Crystal record: Co2NiRuSi8 (Pmm2)

This crystal was built from CoNiSi4 (Pmmn; itself made from CoSi2 by substitution) by replacing 50% of the Ni by Ru in an ordered pattern.

How was it computed?
Structure relaxed by PBE in a DFT program. Relaxed separately: the machine-learned potential MACE-MPA-0 and r2SCAN.

Computing times, on virtual CPUs of a shared Intel Xeon (Granite Rapids) server
Method | k-points | One run
PBE | 8×6×4 | 3 min on 1 CPU
r2SCAN | 8×6×4 | 98 s on 1 CPU
MACE-MPA-0 | n/a | under 1 s on 1 CPU
One run is the wall time to compute the 12-atom cell from scratch, at fixed geometry with those k-points, plus any analysis of its bands, orbitals and charges, which differs between methods.

A machine-learned potential finds that this structure, once disturbed, distorts and gains at least 12 meV per atom. The density of states is a broadened average over interpolated bands, and can be 20% or more from the value at the Fermi level itself. The properties listed below are for a state with no moment on Co or Ni.

Where are the atoms?
data_Co2NiRuSi8
_symmetry_space_group_name_H-M 'Pmm2'
_symmetry_Int_Tables_number 25
_cell_length_a 3.806
_cell_length_b 5.534
_cell_length_c 7.698
_cell_angle_alpha 90
_cell_angle_beta 90
_cell_angle_gamma 90
loop_
_atom_site_label
_atom_site_fract_x
_atom_site_fract_y
_atom_site_fract_z
Si1 0 0.2566 0.3783
Si2 0 0.2275 0.8681
Si3 0.5 0.2452 0.617
Si4 0.5 0.2449 0.1358
Co1 0 0 0.6142
Co2 0.5 0.5 0.3747
Ru1 0.5 0.5 0.8807
Ni1 0 0 0.1321

What is known of its stability?
At 0 K, MACE-MPA-0 finds it unstable, with imaginary vibration in a supercell of 48 atoms (down to 80i cm⁻¹).

What does the calculation predict?
Property | Method and value
Formation energy (eV/atom) | PBE gives −0.405, MACE-MPA-0 gives −0.421, r2SCAN gives −0.382
Volume per atom (Å³) | PBE gives 13.51, MACE-MPA-0 gives 13.62, r2SCAN gives 13.18
Bulk modulus (GPa) | MACE-MPA-0 gives 177
Density of states within 0.4 eV of E_F (states/eV per atom) | PBE gives 0.37, r2SCAN gives 0.32

It has no band gap in PBE.